Relaxed structures: GaAl3As3Sb

One point defect at a time was put into GaAl3As3Sb: As vacancy (next to 3 Al and 1 Ga); Al-on-Sb antisite. The perfect cell has 32 atoms. Its lattice was held, and the atoms relaxed.

GaAl3As3Sb (P3m1), relaxed in r2SCAN:
{"group": "P3m1", "cell": {"a": 4.089, "c": 13.5}, "sites": [["Al", "1b", "1/3", "2/3", 0.9867], ["Al", "1c", "2/3", "1/3", 0.2619], ["Al", "1c", "2/3", "1/3", 0.7458], ["As", "1b", "1/3", "2/3", 0.3196], ["As", "1b", "1/3", "2/3", 0.804], ["As", "1c", "2/3", "1/3", 0.5627], ["Ga", "1b", "1/3", "2/3", 0.5026], ["Sb", "1c", "2/3", "1/3", 0.0646]]}

GaAl3As3Sb (P3m1), relaxed in PBEsol:
{"group": "P3m1", "cell": {"a": 4.082, "c": 13.471}, "sites": [["Al", "1b", "1/3", "2/3", 0.9867], ["Al", "1c", "2/3", "1/3", 0.262], ["Al", "1c", "2/3", "1/3", 0.7458], ["As", "1b", "1/3", "2/3", 0.3197], ["As", "1b", "1/3", "2/3", 0.8038], ["As", "1c", "2/3", "1/3", 0.5623], ["Ga", "1b", "1/3", "2/3", 0.5028], ["Sb", "1c", "2/3", "1/3", 0.0649]]}

GaAl3As3Sb (P3m1), relaxed in r2SCAN+D4:
{"group": "P3m1", "cell": {"a": 4.073, "c": 13.455}, "sites": [["Al", "1b", "1/3", "2/3", 0.9866], ["Al", "1c", "2/3", "1/3", 0.262], ["Al", "1c", "2/3", "1/3", 0.7457], ["As", "1b", "1/3", "2/3", 0.3197], ["As", "1b", "1/3", "2/3", 0.8039], ["As", "1c", "2/3", "1/3", 0.5626], ["Ga", "1b", "1/3", "2/3", 0.5027], ["Sb", "1c", "2/3", "1/3", 0.0648]]}

A neutral As vacancy (next to 3 Al and 1 Ga) in GaAl3As3Sb (P3m1), 32-atom cell, spin-polarized, relaxed in r2SCAN:
{"group": "P3m1", "cell": {"a": 8.177, "c": 13.5}, "sites": [["Al", "1a", 0, 0, 0.0125], ["Al", "1c", "2/3", "1/3", 0.2524], ["Al", "1c", "2/3", "1/3", 0.7397], ["Al", "3d", 0.0027, 0.5013, 0.0122], ["Al", "3d", 0.1653, 0.3306, 0.2576], ["Al", "3d", 0.1695, 0.3389, 0.7323], ["As", "1a", 0, 0, 0.1949], ["As", "1c", "2/3", "1/3", 0.4353], ["As", "3d", 0.0023, 0.5011, 0.1962], ["As", "3d", 0.1618, 0.3237, 0.4423], ["As", "3d", 0.502, 0.0041, 0.6764], ["Ga", "1a", 0, 0, 0.5352], ["Ga", "3d", 0.0029, 0.5014, 0.4925], ["Sb", "1c", "2/3", "1/3", 0.937], ["Sb", "3d", 0.1658, 0.3316, 0.9305]]}

A neutral As vacancy (next to 3 Al and 1 Ga) in GaAl3As3Sb (P3m1), 32-atom cell, spin-polarized, relaxed in PBEsol:
{"group": "P3m1", "cell": {"a": 8.164, "c": 13.471}, "sites": [["Al", "1a", 0, 0, 0.014], ["Al", "1c", "2/3", "1/3", 0.2521], ["Al", "1c", "2/3", "1/3", 0.7376], ["Al", "3d", 0.0065, 0.5033, 0.0127], ["Al", "3d", 0.1608, 0.3215, 0.7229], ["Al", "3d", 0.165, 0.3299, 0.2604], ["As", "1a", 0, 0, 0.1964], ["As", "1c", "2/3", "1/3", 0.4351], ["As", "3d", 0.0037, 0.5018, 0.1973], ["As", "3d", 0.1605, 0.321, 0.446], ["As", "3d", 0.5014, 0.0029, 0.6776], ["Ga", "1a", 0, 0, 0.546], ["Ga", "3d", 0.0017, 0.5008, 0.494], ["Sb", "1c", "2/3", "1/3", 0.9369], ["Sb", "3d", 0.1648, 0.3295, 0.9256]]}

A neutral As vacancy (next to 3 Al and 1 Ga) in GaAl3As3Sb (P3m1), 32-atom cell, spin-polarized, relaxed in r2SCAN+D4:
{"group": "P3m1", "cell": {"a": 8.147, "c": 13.455}, "sites": [["Al", "1a", 0, 0, 0.0126], ["Al", "1c", "2/3", "1/3", 0.2521], ["Al", "1c", "2/3", "1/3", 0.7398], ["Al", "3d", 0.0032, 0.5016, 0.0121], ["Al", "3d", 0.1652, 0.3304, 0.258], ["Al", "3d", 0.1681, 0.3363, 0.7313], ["As", "1a", 0, 0, 0.1951], ["As", "1c", "2/3", "1/3", 0.4351], ["As", "3d", 0.0026, 0.5013, 0.1963], ["As", "3d", 0.1615, 0.323, 0.4429], ["As", "3d", 0.5021, 0.0041, 0.6765], ["Ga", "1a", 0, 0, 0.5367], ["Ga", "3d", 0.0025, 0.5013, 0.4928], ["Sb", "1c", "2/3", "1/3", 0.9372], ["Sb", "3d", 0.1656, 0.3312, 0.9298]]}

A neutral Al-on-Sb antisite in GaAl3As3Sb (P3m1), 32-atom cell, relaxed in r2SCAN:
{"group": "P3m1", "cell": {"a": 8.177, "c": 13.5}, "sites": [["Al", "1a", 0, 0, 0.2566], ["Al", "1a", 0, 0, 0.7377], ["Al", "1a", 0, 0, 0.924], ["Al", "1b", "1/3", "2/3", 0.0118], ["Al", "3d", 0.0019, 0.5009, 0.2552], ["Al", "3d", 0.3208, 0.1604, 0.0183], ["Al", "3d", 0.5011, 0.0021, 0.7359], ["As", "1a", 0, 0, 0.4386], ["As", "1b", "1/3", "2/3", 0.1943], ["As", "1b", "1/3", "2/3", 0.6814], ["As", "3d", 0.0016, 0.5008, 0.4371], ["As", "3d", 0.3335, 0.1668, 0.6782], ["As", "3d", 0.3342, 0.1671, 0.1989], ["Ga", "1b", "1/3", "2/3", 0.4985], ["Ga", "3d", 0.3349, 0.1675, 0.4965], ["Sb", "3d", 0.5016, 0.0032, 0.935]]}

A neutral Al-on-Sb antisite in GaAl3As3Sb (P3m1), 32-atom cell, relaxed in PBEsol:
{"group": "P3m1", "cell": {"a": 8.164, "c": 13.471}, "sites": [["Al", "1a", 0, 0, 0.257], ["Al", "1a", 0, 0, 0.7358], ["Al", "1a", 0, 0, 0.9222], ["Al", "1b", "1/3", "2/3", 0.0103], ["Al", "3d", 0.0025, 0.5012, 0.2549], ["Al", "3d", 0.3168, 0.1584, 0.0184], ["Al", "3d", 0.5011, 0.0021, 0.7366], ["As", "1a", 0, 0, 0.4394], ["As", "1b", "1/3", "2/3", 0.1934], ["As", "1b", "1/3", "2/3", 0.682], ["As", "3d", 0.0019, 0.501, 0.4374], ["As", "3d", 0.3339, 0.1669, 0.6781], ["As", "3d", 0.3341, 0.167, 0.1994], ["Ga", "1b", "1/3", "2/3", 0.4989], ["Ga", "3d", 0.3353, 0.1677, 0.4961], ["Sb", "3d", 0.5027, 0.0055, 0.9354]]}

A neutral Al-on-Sb antisite in GaAl3As3Sb (P3m1), 32-atom cell, relaxed in r2SCAN+D4:
{"group": "P3m1", "cell": {"a": 8.147, "c": 13.455}, "sites": [["Al", "1a", 0, 0, 0.2567], ["Al", "1a", 0, 0, 0.7374], ["Al", "1a", 0, 0, 0.9237], ["Al", "1b", "1/3", "2/3", 0.0117], ["Al", "3d", 0.002, 0.501, 0.2552], ["Al", "3d", 0.3201, 0.16, 0.0184], ["Al", "3d", 0.5011, 0.0021, 0.7359], ["As", "1a", 0, 0, 0.4387], ["As", "1b", "1/3", "2/3", 0.1943], ["As", "1b", "1/3", "2/3", 0.6814], ["As", "3d", 0.0016, 0.5008, 0.4372], ["As", "3d", 0.3335, 0.1668, 0.6781], ["As", "3d", 0.3342, 0.1671, 0.199], ["Ga", "1b", "1/3", "2/3", 0.4985], ["Ga", "3d", 0.335, 0.1675, 0.4964], ["Sb", "3d", 0.5018, 0.0036, 0.9349]]}
